Relaxed structures: MoAl12

Shear strain was applied to MoAl12 between [110] and [001]. The strain is the decrease of the right angle between them, in hundredths of a radian. Only the atoms relaxed in the strained cells.

MoAl12 (Im-3), +0.75% shear strain between [110] and [001], relaxed in PBEsol (GPAW):
{"group": "P-1", "cell": {"a": 6.508, "b": 6.531, "c": 6.531, "alpha": 109.47, "beta": 109.33, "gamma": 109.33}, "sites": [["Al", "2i", 0.1233, 0.3086, 0.8146], ["Al", "2i", 0.185, 0.4937, 0.3088], ["Al", "2i", 0.1857, 0.8772, 0.6912], ["Al", "2i", 0.3085, 0.814, 0.1228], ["Al", "2i", 0.3089, 0.1851, 0.4937], ["Al", "2i", 0.4941, 0.309, 0.1857], ["Mo", "1a", 0, 0, 0]]}

MoAl12 (Im-3), +1.5% shear strain between [110] and [001], relaxed in PBEsol (GPAW):
{"group": "P-1", "cell": {"a": 6.485, "b": 6.531, "c": 6.531, "alpha": 109.47, "beta": 109.18, "gamma": 109.18}, "sites": [["Al", "2i", 0.1234, 0.3086, 0.8145], ["Al", "2i", 0.1846, 0.4933, 0.309], ["Al", "2i", 0.186, 0.8776, 0.6911], ["Al", "2i", 0.3082, 0.8133, 0.1224], ["Al", "2i", 0.3092, 0.1848, 0.4933], ["Al", "2i", 0.4941, 0.3093, 0.186], ["Mo", "1a", 0, 0, 0]]}

MoAl12 (Im-3), +2.25% shear strain between [110] and [001], relaxed in PBEsol (GPAW):
{"group": "P-1", "cell": {"a": 6.462, "b": 6.531, "c": 6.531, "alpha": 109.47, "beta": 109.04, "gamma": 109.04}, "sites": [["Al", "2i", 0.1235, 0.3085, 0.8144], ["Al", "2i", 0.1841, 0.4929, 0.3093], ["Al", "2i", 0.1863, 0.8781, 0.6909], ["Al", "2i", 0.3079, 0.8126, 0.1219], ["Al", "2i", 0.3096, 0.1845, 0.4929], ["Al", "2i", 0.4941, 0.3098, 0.1863], ["Mo", "1a", 0, 0, 0]]}
